Monoclinic Zr2Hf4C5N from first principles

Zr2Hf4C5N was built from ZrTi2N3 (Immm; itself made from TiN by substitution) by replacing Ti by Hf, then replacing 83.3% of the N by C in an ordered pattern.

How was it computed?
We optimised the atoms and lattice with plane-wave PBE, keeping the symmetry. For comparison we relaxed it with the machine-learned potential MACE-MPA-0 and r2SCAN.

Computing times, on virtual CPUs of a shared Intel Xeon (Granite Rapids) server
Method | k-points | One run
PBE | 6×7×7 | 3.2 min on 2 CPUs
r2SCAN | 6×7×7 | 3.9 min on 1 CPU
MACE-MPA-0 | n/a | under 1 s on 1 CPU
One run is the wall time to compute the 12-atom cell from scratch, at fixed geometry with those k-points, plus any analysis of its bands, orbitals and charges, which differs between methods.

The density of states is a broadened average over interpolated bands, and can be 20% or more from the value at the Fermi level itself. The formation energy's elemental references include diamond-cubic C.

Where are the atoms?
The crystal is monoclinic (C2). Its primitive cell in POSCAR format:
Zr2Hf4C5N
1.0
3.2908 4.6556 0
-3.2903 4.6552 0
1.6451 -2.3276 4.9363
C N Hf Zr
5 1 4 2
Direct
0.25 0.2494 0.9989
0.75 0.75 0.0001
0.25 0.5819 0.6638
0.75 0.0818 0.6636
0.75 0.4181 0.3362
0.25 0.919 0.338
0.9998 0.3338 0.6672
0.5002 0.8334 0.6672
0.9986 0.6663 0.3331
0.5014 0.1668 0.3331
0.9995 0.0001 0.9994
0.5005 0.4994 0.9994

What does the calculation predict?
Property | PBE | MACE-MPA-0 | r2SCAN
Formation energy (eV/atom) | −1.124 | −1.148 | −1.292
Volume per atom (Å³) | 12.60 | 12.58 | 12.54
Bulk modulus (GPa) | n/a | 285 | n/a
Density of states within 0.4 eV of E_F (states/eV per atom) | 0.16 | n/a | 0.14

It has no band gap in PBE, and the states at the Fermi level are mainly C p, Hf d and Zr d.

What is known of its stability?
At 0 K, MACE-MPA-0 finds no imaginary vibration at the zone centre. Its PBE energy of mixing from ZrHf2N3 and ZrHf2C3 in the Immm structure is −39 meV/atom.